Triclinic Be2SnSiSbAs3 from first principles

This crystal was derived from Be2SnSiAs4 (I-4) by replacing 25% of the As by Sb in an ordered pattern.

Structure relaxed by r2SCAN in the program VASP. Relaxed separately: the hybrid HSE06 (VASP) and PBEsol (VASP).

Computing times, on virtual CPUs of a shared Intel Xeon server
Method | k-points | One run
r2SCAN (VASP) | 7×7×7 | 4.3 min on 4 CPUs
PBEsol (VASP) | 7×7×7 | 5.6 min on 1 CPU
HSE06 (VASP) | 3×3×3 | 2.9 min on 16 CPUs
One run is the wall time to compute the 8-atom cell from scratch, at fixed geometry with those k-points, plus any analysis of its bands, orbitals and charges, which differs between methods. Semilocal runs correct the energies, forces and stresses of HSE06 (VASP) for a coarse k-mesh, and a single run's time leaves them out.

Spin-orbit coupling is left out of the properties listed below, though the crystal holds Sb. The HSE06 k-mesh is coarse, which can put its gap about 0.05 eV off.

The crystal is triclinic (P1). Its primitive cell in JSON:
{"lattice_angstrom": [[-2.7977, 2.7894, 5.5979], [2.7982, -2.8137, 5.6102], [2.7986, 2.8145, -5.61]], "species": ["Be", "Be", "Si", "Sb", "As", "As", "As", "Sn"], "fractional": [[0.0076, 0.9793, 0.999], [0.2679, 0.7705, 0.5278], [0.7402, 0.2429, 0.4755], [0.9188, 0.3624, 0.0189], [0.6383, 0.6486, 0.5498], [0.3461, 0.902, 0.9826], [0.0983, 0.0856, 0.4482], [0.483, 0.5086, 0.9982]]}

Band gap (eV): r2SCAN gives 0.56, HSE06 gives 0.92, PBEsol gives 0.21
Formation energy (eV/atom): r2SCAN gives −0.172, HSE06 gives −0.187, PBEsol gives −0.089
Volume per atom (Å³): r2SCAN gives 21.97, HSE06 gives 21.73, PBEsol gives 21.67
Bulk modulus (GPa): r2SCAN gives 70, PBEsol gives 68
Harmonic-mean electron mass (m_e): r2SCAN gives 0.285, HSE06 gives 0.282

In r2SCAN the gap is indirect; the valence edge is mainly As p and Sb p; the conduction edge is mainly Sn s and As p.

At 0 K, PBEsol finds no imaginary vibration at the zone centre. Its r2SCAN energy of mixing from Be2SnSiAs4 and Be2SnSiSb4 in the I-4 structure is +22 meV/atom.